Relaxed structures: NiF2

Biaxial strain was applied to NiF2 in the (001) plane. Positive strain is tensile. The atoms and the rest of the lattice relaxed, so that the only stress is the imposed one.

NiF2 (P42/mnm), -1.6% biaxial strain in the (001) plane, spin-polarized, relaxed in PBEsol:
{"group": "P4_2/mnm", "cell": {"a": 4.56, "c": 3.085}, "sites": [["F", "4f", 0.1962, 0.8038, 0.5], ["Ni", "2a", 0, 0, 0]]}

NiF2 (P42/mnm), -0.8% biaxial strain in the (001) plane, spin-polarized, relaxed in PBEsol:
{"group": "P4_2/mnm", "cell": {"a": 4.597, "c": 3.063}, "sites": [["F", "4f", 0.1967, 0.8033, 0.5], ["Ni", "2a", 0, 0, 0]]}

NiF2 (P42/mnm), +0.8% biaxial strain in the (001) plane, spin-polarized, relaxed in PBEsol:
{"group": "P4_2/mnm", "cell": {"a": 4.671, "c": 3.017}, "sites": [["F", "4f", 0.1978, 0.8022, 0.5], ["Ni", "2a", 0, 0, 0]]}

NiF2 (P42/mnm), +1.6% biaxial strain in the (001) plane, spin-polarized, relaxed in PBEsol:
{"group": "P4_2/mnm", "cell": {"a": 4.708, "c": 2.995}, "sites": [["F", "4f", 0.1982, 0.8018, 0.5], ["Ni", "2a", 0, 0, 0]]}

NiF2 (P42/mnm), +1.6% biaxial strain in the (001) plane, other dimensions held, spin-polarized, relaxed in PBEsol:
{"group": "P4_2/mnm", "cell": {"a": 4.708, "c": 3.039}, "sites": [["F", "4f", 0.197, 0.803, 0.5], ["Ni", "2a", 0, 0, 0]]}
